Relaxed structures: HfTiO4

Films of HfTiO4 with (100) faces were cut to different thicknesses. Each has the bulk's composition, and bare surfaces. The in-plane lattice was held at the bulk's, and all atoms relaxed.

The (100) surface of HfTiO4 (I-4m2), 3.9 Å film, relaxed in PBEsol (Quantum ESPRESSO):
12
Lattice="3.8691 0 0 0 10.0366 0 0 0 14.939" pbc="T T F"
O 0 9.28 5.86
O 1.935 6.843 6.333
Hf 0 7.424 6.611
O 1.935 3.475 6.703
Ti 0 0.058 7.438
O 1.935 0.52 7.466
Ti 1.935 5.077 7.501
O 0 5.538 7.473
O 0 8.494 8.236
Hf 1.935 2.406 8.328
O 0 1.824 8.606
O 1.935 4.262 9.079

The (100) surface of HfTiO4 (I-4m2), 5.8 Å film, relaxed in PBEsol (Quantum ESPRESSO):
18
Lattice="3.8691 0 0 0 10.0366 0 0 0 16.878" pbc="T T F"
O 1.935 7.064 6.058
O 0 5.332 6.272
O 1.935 3.263 6.477
Ti 1.935 4.998 6.588
Hf 0 7.474 6.578
O 0 9.409 6.864
Ti 0 0.252 8.439
O 1.935 0.631 8.439
O 0 2.2 8.439
Hf 1.935 2.673 8.439
O 1.935 4.901 8.439
O 0 7.103 8.439
O 0 9.409 10.014
Ti 1.935 4.998 10.29
Hf 0 7.474 10.3
O 1.935 3.263 10.401
O 0 5.332 10.606
O 1.935 7.064 10.82

The (100) surface of HfTiO4 (I-4m2), 7.8 Å film, relaxed in PBEsol (Quantum ESPRESSO):
24
Lattice="3.8691 0 0 0 10.0366 0 0 0 18.817" pbc="T T F"
O 1.935 7.039 6.133
O 1.935 3.306 6.464
O 0 9.504 6.473
Hf 0 7.519 6.575
O 0 5.43 6.68
Ti 1.935 5.018 6.849
Ti 0 10.023 8.186
O 1.935 0.372 8.302
O 0 1.957 8.265
Hf 1.935 2.496 8.317
O 0 7.926 8.462
O 1.935 4.648 8.6
O 0 9.667 10.217
O 1.935 2.908 10.354
O 0 5.39 10.515
Hf 0 7.514 10.5
Ti 1.935 5.005 10.631
O 1.935 6.975 10.552
Ti 0 -0.001 11.968
O 1.935 0.412 12.137
Hf 1.935 2.5 12.242
O 1.935 4.486 12.343
O 0 8.325 12.353
O 0 2.02 12.684
